Relaxed structures: InGaAl2O6

One point defect at a time was put into InGaAl2O6: Al vacancy (6-fold site); Al vacancy (4-fold site). The perfect cell has 30 atoms. Its lattice was held, and the atoms relaxed.

A neutral Al vacancy (6-fold site) in InGaAl2O6 (Cm), 30-atom cell, spin-polarized, relaxed in PBEsol (Quantum ESPRESSO):
29
Lattice="-1.3736 3.067 5.7272 -4.7843 1.5335 -5.7431 -6.1579 -4.6004 -0.0159" pbc="T T T"
O -5.235 -0.008 -4.355
In -9.385 -1.55 -3.874
O -7.43 -1.239 -3.218
O -3.745 1.56 -2.527
O -9.562 0.043 -2.416
Al -7.595 0.032 -1.855
O -5.749 -0.05 -1.407
O -5.73 3.129 -1.443
Al -4.761 -1.524 -1.218
Al -10.866 -0.03 -1.2
Al -4.897 1.54 -1.208
O -7.845 1.524 -0.718
O -8.23 -1.201 -0.584
O -2.092 -0.304 -0.56
O -10.19 -0.018 0.449
O -4.305 1.549 0.445
O -4.177 -1.521 0.451
O -6.607 -3.064 1.054
Ga -7.679 -1.538 1.138
Ga -7.644 1.557 1.107
Ga -1.451 -0.031 1.156
O -6.755 -0.005 1.62
In -4.649 0.021 1.788
In -4.598 3.081 1.897
O -2.64 2.743 2.546
O -2.598 0.014 2.622
O -4.772 1.482 3.37
Al -2.817 1.502 3.921
O -6.964 -0.026 4.356

A neutral Al vacancy (4-fold site) in InGaAl2O6 (Cm), 30-atom cell, spin-polarized, relaxed in PBEsol (Quantum ESPRESSO):
29
Lattice="-1.3736 3.067 5.7272 -4.7843 1.5335 -5.7431 -6.1579 -4.6004 -0.0159" pbc="T T T"
O -5.349 -0.006 -4.277
In -9.473 -1.554 -3.918
O -7.445 -1.52 -3.184
O -9.578 0.008 -2.4
O -3.227 1.529 -2.398
Al -7.577 -3.062 -1.87
Al -7.695 0.042 -1.845
O -5.948 -0.223 -1.39
O -5.963 3.294 -1.381
Al -4.802 -1.551 -1.213
Al -10.954 0.01 -1.236
O -7.88 -1.514 -0.751
O -1.732 -0.025 -0.69
O -8.037 1.531 -0.723
O -10.339 -0.002 0.416
O -4.198 -1.545 0.451
O -3.68 1.572 0.682
Ga -7.726 -1.563 1.094
Ga -7.682 1.532 1.06
Ga -1.543 0.008 1.166
O -6.727 -3.068 1.435
O -6.732 -0.012 1.389
In -4.692 0.026 1.722
In -4.678 3.091 1.806
O -8.796 -1.524 2.612
O -2.678 -0.026 2.646
O -4.792 1.538 3.358
Al -2.921 1.482 3.921
O -7.087 -0.002 4.249
